Computed properties of Co2IrSi6 (I4/mmm)

This crystal was built from Co2NiSi6 (I4/mmm; itself made from CoSi2 by substitution) by replacing Ni by Ir.

Structure relaxed by PBE in the program VASP. Relaxed separately: the machine-learned potential SevenNet-0.

Computing times, on virtual CPUs of a shared server
Method | k-points | One run
PBE (VASP) | 8×8×8 | 2.4 min on 1 CPU
SevenNet-0 | n/a | under 1 s on 1 CPU
One run is the wall time to compute the 9-atom cell from scratch, at fixed geometry with those k-points, plus any analysis of its bands, orbitals and charges, which differs between methods.

The density of states is a broadened average over interpolated bands, and can be 20% or more from the value at the Fermi level itself. The properties listed below are for a state with no moment on Co.

Property | PBE | SevenNet-0
Formation energy (eV/atom) | −0.468 | −0.471
Volume per atom (Å³) | 13.69 | 13.83
Bulk modulus (GPa) | n/a | 163
Density of states at E_F (states/eV per atom) | 0.36 | n/a
Highest phonon at Γ (cm⁻¹) | n/a | 378

It has no band gap in PBE.

At 0 K, local-orbital PBE in the program SIESTA finds no imaginary vibration at the zone centre, though SevenNet-0 finds it unstable, with imaginary vibration in a supercell of 36 atoms (down to 64i cm⁻¹).

The crystal is tetragonal, I4/mmm (No. 139), with a = 3.820 Å, c = 16.884 Å. Its sites are Si 4d (0, 1/2, 1/4), 8g (0, 1/2, 0.0932); Co 4e (0, 0, 0.3293); Ir 2a (0, 0, 0).